Crystal record: Ti6Cd2C (Fm-3m)

This crystal was built from V6Al2C (Immm) by replacing V by Ti, then replacing Al by Cd.

How was it computed?
Structure relaxed by r2SCAN in the program VASP. Also run on that structure: BEEF-vdW (VASP). Relaxed separately: PBEsol (VASP) and the machine-learned potential MACE-MPA-0.

Computing times, on virtual CPUs of a shared AMD EPYC server
Method | k-points | One run
r2SCAN (VASP) | 8×8×8 | not given
r2SCAN (GPAW) | 8×8×8 | 8.2 min on 8 CPUs
PBEsol (VASP) | 8×8×8 | not given
BEEF-vdW (VASP) | 8×8×8 | not given
MACE-MPA-0 | n/a | under 1 s on 1 CPU
PBEsol+DMFT (w2dynamics) | 10×10×10 | not given
One run is the wall time to compute the 9-atom cell from scratch, at fixed geometry with those k-points, plus any analysis of its bands, orbitals and charges, which differs between methods. DMFT's k-points and times are for primitive cells, which can have fewer atoms, and one run covers its bands and all the iterations of its loop.

r2SCAN tends to overstate a metal's moments. The formation energy's elemental references include diamond-cubic C. BEEF-vdW is a GGA with nonlocal correlation for dispersion forces, fitted with surface chemistry in mind. The density of states is a broadened average over interpolated bands, and can be 20% or more from the value at the Fermi level itself. The spins were started parallel, and another order may lie lower.

What does the calculation predict?
Property | Method and value
Formation energy (eV/atom) | r2SCAN gives −0.254, PBEsol gives −0.238, MACE-MPA-0 gives −0.216
Spin moment per atom (μB) | r2SCAN gives 0.37, PBEsol gives 0.11, BEEF-vdW gives 0.20
Volume per atom (Å³) | r2SCAN gives 16.40, PBEsol gives 15.85, MACE-MPA-0 gives 16.25
Bulk modulus (GPa) | MACE-MPA-0 gives 114
Density of states at E_F (states/eV per atom) | r2SCAN gives 1.05, PBEsol gives 1.41, BEEF-vdW gives 1.35

It has no band gap in r2SCAN, and the states at the Fermi level are mainly Ti d. Dynamical mean-field theory (PBEsol+DMFT in w2dynamics; U = 3.7 eV and J = 0.57 eV on Ti d) describes the paramagnet at 600 K. Such results depend on U and J. The paramagnet is a Fermi liquid. It has a mass enhancement of 1.3 and no large unscreened d moment.

What is known of its stability?
At 0 K, MACE-MPA-0 finds no imaginary vibration in a supercell of 72 atoms.

Where are the atoms?
The crystal is cubic (Fm-3m). Its primitive cell in extended XYZ format, in Å:
9
Lattice="-2.9658 2.9658 4.1943 2.9658 -2.9658 4.1943 2.9658 2.9658 -4.1943" pbc="T T T"
C 0 0 0
Cd 2.966 0 2.097
Cd 0 2.966 2.097
Ti 0 0 2.116
Ti 0 0 6.273
Ti 1.496 1.496 0
Ti 1.47 1.47 4.194
Ti -1.47 1.47 4.194
Ti 1.47 -1.47 4.194